Relaxed structures: NbC

The amount of Sn in NbC was varied, by putting it in place of one Nb atom in cells of 32, 16 and 8 atoms. In each cell the atoms and the lattice relaxed.

Sn substituting for Nb in NbC (Fm-3m), 6.25% Sn, relaxed in PBE (VASP):
{"group": "Im-3m", "cell": {"a": 9.004}, "sites": [["C", "8c", 0.25, 0.25, 0.25], ["C", "12d", 0, 0.25, 0.5], ["C", "12e", 0, 0, 0.2529], ["Nb", "6b", 0, 0, 0.5], ["Nb", "24h", 0, 0.2542, 0.2542], ["Sn", "2a", 0, 0, 0]]}

Sn substituting for Nb in NbC (Fm-3m), 12.5% Sn, relaxed in PBE (VASP):
{"group": "Fm-3m", "cell": {"a": 9.034}, "sites": [["C", "8c", 0.25, 0.25, 0.25], ["C", "24e", 0, 0, 0.2523], ["Nb", "4b", 0, 0, 0.5], ["Nb", "24d", 0, 0.25, 0.25], ["Sn", "4a", 0, 0, 0]]}

Sn substituting for Nb in NbC (Fm-3m), 25% Sn, relaxed in PBE (VASP):
{"group": "Pm-3m", "cell": {"a": 4.562}, "sites": [["C", "1b", 0.5, 0.5, 0.5], ["C", "3d", 0, 0, 0.5], ["Nb", "3c", 0, 0.5, 0.5], ["Sn", "1a", 0, 0, 0]]}
